Crystal record: Ag2Au2TeSe (Amm2)

Ag2Au2TeSe was modelled from Ag2Au2SSe (Cm; itself made from AgCuS by substitution) by replacing S by Te.

How was it computed?
VASP relaxed the cell in PBE, with PBE PAW potentials (Se, Ag, Te, Au), a 520 eV cutoff, Gaussian smearing of 0.1 eV. A copy was also relaxed with the machine-learned potential SevenNet-0.

Computing times, on virtual CPUs of a shared server
Method | k-points | One run
PBE (VASP) | 7×7×3 | not given
r2SCAN (GPAW) | 7×7×3 | 5.4 min on 2 CPUs
SevenNet-0 | n/a | under 1 s on 1 CPU
One run is the wall time to compute the 6-atom cell from scratch, at fixed geometry with those k-points, plus any analysis of its bands, orbitals and charges, which differs between methods.

A machine-learned potential finds that this structure, once disturbed, distorts and gains at least 93 meV per atom.

Where are the atoms?
data_Ag2Au2TeSe
_symmetry_space_group_name_H-M 'Amm2'
_symmetry_Int_Tables_number 38
_cell_length_a 8.073
_cell_length_b 4.614
_cell_length_c 8.456
_cell_angle_alpha 90
_cell_angle_beta 90
_cell_angle_gamma 90
loop_
_atom_site_label
_atom_site_fract_x
_atom_site_fract_y
_atom_site_fract_z
Te1 0 0 0.7912
Se1 0.5 0 0.1904
Ag1 0.2618 0 0.99
Au1 0.5 0 0.5712
Au2 0 0 0.4671

What does the calculation predict?
Property | Method and value
Formation energy (eV/atom) | PBE gives 0.004, SevenNet-0 gives −0.015
Volume per atom (Å³) | PBE gives 26.25, SevenNet-0 gives 25.15
Bulk modulus (GPa) | SevenNet-0 gives 28

It has no band gap in PBE.

What is known of its stability?
At 0 K, SevenNet-0 finds it unstable, with imaginary vibration in a supercell of 48 atoms (down to 43i cm⁻¹).